Monoclinic BaPb3S4O12 from first principles

This crystal was modelled from PbSO3 (Pnma) by replacing 25% of the Pb by Ba in an ordered pattern.

PBEsol: plane-wave DFT (Quantum ESPRESSO), gave the structure
SevenNet-l3i5: machine-learned potential, relaxed for itself

Computing times, on virtual CPUs of a shared server
Method | k-points | One run
PBEsol (Quantum ESPRESSO) | 3×4×3 | 4.5 min on 8 CPUs
SevenNet-l3i5 | n/a | 1 s on 1 CPU
One run is the wall time to compute the 20-atom cell from scratch, at fixed geometry with those k-points, plus any analysis of its bands, orbitals and charges, which differs between methods.

Spin-orbit coupling is left out of the properties listed below, though the crystal holds Pb. The formation energy's elemental references include the S8 molecule. In PBEsol, the valence edge lies off the points of symmetry and was only roughly located, which at times puts the hole mass 10% or more off.

Property | PBEsol | SevenNet-l3i5
Band gap (eV) | 3.72 | n/a
Formation energy (eV/atom) | −1.586 | −1.526
Volume per atom (Å³) | 14.96 | 16.04
Harmonic-mean hole mass (m_e) | 5.46 | n/a

At 0 K, SevenNet-l3i5 finds a vibration that is very soft or unstable.

Monoclinic, Pm (No. 6), with a = 6.843 Å, b = 5.481 Å, c = 7.977 Å, β = 90.7°
O 2c (0.215, 0.222, 0.061), 2c (0.783, 0.280, 0.946), 2c (0.721, 0.280, 0.426), 2c (0.283, 0.223, 0.561), 1b (0.993, 1/2, 0.306), 1a (0.021, 0, 0.692), 1a (0.482, 0, 0.193), 1b (0.516, 1/2, 0.814)
S 1b (0.647, 1/2, 0.972), 1a (0.351, 0, 0.037), 1a (0.146, 0, 0.536), 1b (0.857, 1/2, 0.456)
Ba 1a (0.623, 0, 0.690)
Pb 1b (0.363, 1/2, 0.309), 1b (0.132, 1/2, 0.813), 1a (0.866, 0, 0.193)

S has 3 O at 1.52 to 1.55 Å.